Relaxed structures: Sc3Al2N5

Biaxial strain was applied to Sc3Al2N5 in the (0001) plane. Positive strain is tensile. Indices refer to the conventional cell of the ordered crystal (R-3m). On the cubic axes of the simpler crystal in which Al and Sc aren't told apart, (0001) is of the type {111}. The atoms and the rest of the lattice relaxed, so that the only stress is the imposed one.

Sc3Al2N5 (R-3m), -1.5% biaxial strain in the (0001) plane, relaxed in PBEsol (Quantum ESPRESSO):
{"group": "R-3m", "cell": {"a": 3.013, "c": 37.324}, "sites": [["Al", "6c", 0, 0, 0.101], ["N", "3a", 0, 0, 0], ["N", "6c", 0, 0, 0.202], ["N", "6c", 0, 0, 0.404], ["Sc", "3b", 0, 0, 0.5], ["Sc", "6c", 0, 0, 0.298]]}

Sc3Al2N5 (R-3m), -3% biaxial strain in the (0001) plane, relaxed in PBEsol (Quantum ESPRESSO):
{"group": "R-3m", "cell": {"a": 2.967, "c": 37.547}, "sites": [["Al", "6c", 0, 0, 0.101], ["N", "3a", 0, 0, 0], ["N", "6c", 0, 0, 0.2021], ["N", "6c", 0, 0, 0.4041], ["Sc", "3b", 0, 0, 0.5], ["Sc", "6c", 0, 0, 0.2979]]}

Sc3Al2N5 (R-3m), -4.5% biaxial strain in the (0001) plane, relaxed in PBEsol (Quantum ESPRESSO):
{"group": "R-3m", "cell": {"a": 2.921, "c": 37.772}, "sites": [["Al", "6c", 0, 0, 0.101], ["N", "3a", 0, 0, 0], ["N", "6c", 0, 0, 0.2022], ["N", "6c", 0, 0, 0.4042], ["Sc", "3b", 0, 0, 0.5], ["Sc", "6c", 0, 0, 0.2979]]}

Sc3Al2N5 (R-3m), -4.5% biaxial strain in the (0001) plane, other dimensions held, relaxed in PBEsol (Quantum ESPRESSO):
{"group": "R-3m", "cell": {"a": 2.921, "c": 37.106}, "sites": [["Al", "6c", 0, 0, 0.101], ["N", "3a", 0, 0, 0], ["N", "6c", 0, 0, 0.2022], ["N", "6c", 0, 0, 0.4042], ["Sc", "3b", 0, 0, 0.5], ["Sc", "6c", 0, 0, 0.2979]]}
